Computed properties of Ti4NbN5 (I4/mmm)

This crystal was built from Hf4NbN5 (I4/mmm; itself made from HfN by substitution) by replacing Hf by Ti.

Method
Structure relaxed by PBEsol in the program Quantum ESPRESSO. Relaxed separately: the machine-learned potential MACE-MPA-0.

Computing times, on virtual CPUs of a shared server
Method | k-points | One run
PBEsol (Quantum ESPRESSO) | 9×9×9 | 2.3 min on 6 CPUs
MACE-MPA-0 | n/a | under 1 s on 1 CPU
One run is the wall time to compute the 10-atom cell from scratch, at fixed geometry with those k-points, plus any analysis of its bands, orbitals and charges, which differs between methods.

In a related crystal, the density of states at E_F still moved on a denser k-mesh. The density of states is a broadened average over interpolated bands, and can be 20% or more from the value at the Fermi level itself.

Structure
The crystal is tetragonal (I4/mmm). Its primitive cell in extended XYZ format, in Å:
10
Lattice="0 -3.0051 0 -3.0051 0 0 1.5025 -1.5025 -10.5938" pbc="T T T"
N 0 -3.005 -8.421
N 0 0 0
N -1.503 -1.503 -2.173
N 0 -3.005 -4.249
N -1.503 -1.503 -6.345
Nb -1.503 -1.503 0
Ti 0 -3.005 -6.342
Ti -1.503 -1.503 -8.424
Ti 0 -3.005 -2.17
Ti -1.503 -1.503 -4.252

Properties
Property | Method and value
Formation energy (eV/atom) | PBEsol gives −1.805, MACE-MPA-0 gives −1.614
Volume per atom (Å³) | PBEsol gives 9.57, MACE-MPA-0 gives 9.85
Bulk modulus (GPa) | MACE-MPA-0 gives 256
Density of states at E_F (states/eV per atom) | PBEsol gives 0.41

It has no band gap in PBEsol, and the states at the Fermi level are mainly Ti d.

Stability
At 0 K, MACE-MPA-0 finds no imaginary vibration in a supercell of 40 atoms.